Relaxed structures: MgCuO2

Biaxial strain was applied to MgCuO2 in the (0001) plane. Positive strain is tensile. The atoms and the rest of the lattice relaxed, so that the only stress is the imposed one.

MgCuO2 (P-6m2), unstable to distortion according to a learned potential, relaxed in r2SCAN (our DFT code) (doubtful: the k-mesh, or the interpolation on it, may be too coarse):
{"group": "P-6m2", "cell": {"a": 3.505, "c": 4.069}, "sites": [["Cu", "1f", "2/3", "1/3", 0.5], ["Mg", "1a", 0, 0, 0], ["O", "1b", 0, 0, 0.5], ["O", "1e", "2/3", "1/3", 0]]}

MgCuO2 (P-6m2), unstable to distortion according to a learned potential, relaxed in PBEsol+U (our DFT code):
{"group": "P-6m2", "cell": {"a": 3.527, "c": 4.052}, "sites": [["Cu", "1f", "2/3", "1/3", 0.5], ["Mg", "1a", 0, 0, 0], ["O", "1b", 0, 0, 0.5], ["O", "1e", "2/3", "1/3", 0]]}

MgCuO2 (P-6m2), unstable to distortion according to a learned potential, relaxed in LDA (SIESTA):
{"group": "P-6m2", "cell": {"a": 3.454, "c": 4.082}, "sites": [["Cu", "1f", "2/3", "1/3", 0.5], ["Mg", "1a", 0, 0, 0], ["O", "1b", 0, 0, 0.5], ["O", "1e", "2/3", "1/3", 0]]}

MgCuO2 (P-6m2), -1% biaxial strain in the (0001) plane, relaxed in r2SCAN (our DFT code) (doubtful: the k-mesh, or the interpolation on it, may be too coarse):
{"group": "P-6m2", "cell": {"a": 3.47, "c": 4.101}, "sites": [["Cu", "1f", "2/3", "1/3", 0.5], ["Mg", "1a", 0, 0, 0], ["O", "1b", 0, 0, 0.5], ["O", "1e", "2/3", "1/3", 0]]}

MgCuO2 (P-6m2), -1% biaxial strain in the (0001) plane, relaxed in PBEsol (Quantum ESPRESSO) (doubtful):
{"group": "P-6m2", "cell": {"a": 3.458, "c": 4.121}, "sites": [["Cu", "1f", "2/3", "1/3", 0.5], ["Mg", "1a", 0, 0, 0], ["O", "1b", 0, 0, 0.5], ["O", "1e", "2/3", "1/3", 0]]}

MgCuO2 (P-6m2), -1% biaxial strain in the (0001) plane, relaxed in PBEsol+U (our DFT code):
{"group": "P-6m2", "cell": {"a": 3.491, "c": 4.074}, "sites": [["Cu", "1f", "2/3", "1/3", 0.5], ["Mg", "1a", 0, 0, 0], ["O", "1b", 0, 0, 0.5], ["O", "1e", "2/3", "1/3", 0]]}

MgCuO2 (P-6m2), -1% biaxial strain in the (0001) plane, relaxed in LDA (SIESTA):
{"group": "P-6m2", "cell": {"a": 3.42, "c": 4.112}, "sites": [["Cu", "1f", "2/3", "1/3", 0.5], ["Mg", "1a", 0, 0, 0], ["O", "1b", 0, 0, 0.5], ["O", "1e", "2/3", "1/3", 0]]}

MgCuO2 (P-6m2), +1% biaxial strain in the (0001) plane, relaxed in r2SCAN (our DFT code) (doubtful: the k-mesh, or the interpolation on it, may be too coarse):
{"group": "P-6m2", "cell": {"a": 3.54, "c": 4.042}, "sites": [["Cu", "1f", "2/3", "1/3", 0.5], ["Mg", "1a", 0, 0, 0], ["O", "1b", 0, 0, 0.5], ["O", "1e", "2/3", "1/3", 0]]}

MgCuO2 (P-6m2), +1% biaxial strain in the (0001) plane, relaxed in PBEsol (Quantum ESPRESSO) (doubtful):
{"group": "P-6m2", "cell": {"a": 3.528, "c": 4.057}, "sites": [["Cu", "1f", "2/3", "1/3", 0.5], ["Mg", "1a", 0, 0, 0], ["O", "1b", 0, 0, 0.5], ["O", "1e", "2/3", "1/3", 0]]}

MgCuO2 (P-6m2), +1% biaxial strain in the (0001) plane, relaxed in PBEsol+U (our DFT code):
{"group": "P-6m2", "cell": {"a": 3.562, "c": 4.032}, "sites": [["Cu", "1f", "2/3", "1/3", 0.5], ["Mg", "1a", 0, 0, 0], ["O", "1b", 0, 0, 0.5], ["O", "1e", "2/3", "1/3", 0]]}

MgCuO2 (P-6m2), +1% biaxial strain in the (0001) plane, relaxed in LDA (SIESTA):
{"group": "P-6m2", "cell": {"a": 3.489, "c": 4.054}, "sites": [["Cu", "1f", "2/3", "1/3", 0.5], ["Mg", "1a", 0, 0, 0], ["O", "1b", 0, 0, 0.5], ["O", "1e", "2/3", "1/3", 0]]}

MgCuO2 (P-6m2), +2% biaxial strain in the (0001) plane, relaxed in r2SCAN (our DFT code) (doubtful: the k-mesh, or the interpolation on it, may be too coarse):
{"group": "P-6m2", "cell": {"a": 3.575, "c": 4.019}, "sites": [["Cu", "1f", "2/3", "1/3", 0.5], ["Mg", "1a", 0, 0, 0], ["O", "1b", 0, 0, 0.5], ["O", "1e", "2/3", "1/3", 0]]}

MgCuO2 (P-6m2), +2% biaxial strain in the (0001) plane, relaxed in PBEsol (Quantum ESPRESSO) (doubtful):
{"group": "P-6m2", "cell": {"a": 3.563, "c": 4.031}, "sites": [["Cu", "1f", "2/3", "1/3", 0.5], ["Mg", "1a", 0, 0, 0], ["O", "1b", 0, 0, 0.5], ["O", "1e", "2/3", "1/3", 0]]}

MgCuO2 (P-6m2), +2% biaxial strain in the (0001) plane, relaxed in PBEsol+U (our DFT code):
{"group": "P-6m2", "cell": {"a": 3.597, "c": 4.013}, "sites": [["Cu", "1f", "2/3", "1/3", 0.5], ["Mg", "1a", 0, 0, 0], ["O", "1b", 0, 0, 0.5], ["O", "1e", "2/3", "1/3", 0]]}

MgCuO2 (P-6m2), +2% biaxial strain in the (0001) plane, relaxed in LDA (SIESTA):
{"group": "P-6m2", "cell": {"a": 3.523, "c": 4.028}, "sites": [["Cu", "1f", "2/3", "1/3", 0.5], ["Mg", "1a", 0, 0, 0], ["O", "1b", 0, 0, 0.5], ["O", "1e", "2/3", "1/3", 0]]}

MgCuO2 (P-6m2), +2% biaxial strain in the (0001) plane, other dimensions held, relaxed in r2SCAN (our DFT code) (doubtful: the k-mesh, or the interpolation on it, may be too coarse):
{"group": "P-6m2", "cell": {"a": 3.575, "c": 4.069}, "sites": [["Cu", "1f", "2/3", "1/3", 0.5], ["Mg", "1a", 0, 0, 0], ["O", "1b", 0, 0, 0.5], ["O", "1e", "2/3", "1/3", 0]]}

MgCuO2 (P-6m2), +2% biaxial strain in the (0001) plane, other dimensions held, relaxed in PBEsol (Quantum ESPRESSO) (doubtful):
{"group": "P-6m2", "cell": {"a": 3.563, "c": 4.086}, "sites": [["Cu", "1f", "2/3", "1/3", 0.5], ["Mg", "1a", 0, 0, 0], ["O", "1b", 0, 0, 0.5], ["O", "1e", "2/3", "1/3", 0]]}

MgCuO2 (P-6m2), +2% biaxial strain in the (0001) plane, other dimensions held, relaxed in PBEsol+U (our DFT code):
{"group": "P-6m2", "cell": {"a": 3.597, "c": 4.052}, "sites": [["Cu", "1f", "2/3", "1/3", 0.5], ["Mg", "1a", 0, 0, 0], ["O", "1b", 0, 0, 0.5], ["O", "1e", "2/3", "1/3", 0]]}

MgCuO2 (P-6m2), +2% biaxial strain in the (0001) plane, other dimensions held, relaxed in LDA (SIESTA):
{"group": "P-6m2", "cell": {"a": 3.523, "c": 4.082}, "sites": [["Cu", "1f", "2/3", "1/3", 0.5], ["Mg", "1a", 0, 0, 0], ["O", "1b", 0, 0, 0.5], ["O", "1e", "2/3", "1/3", 0]]}
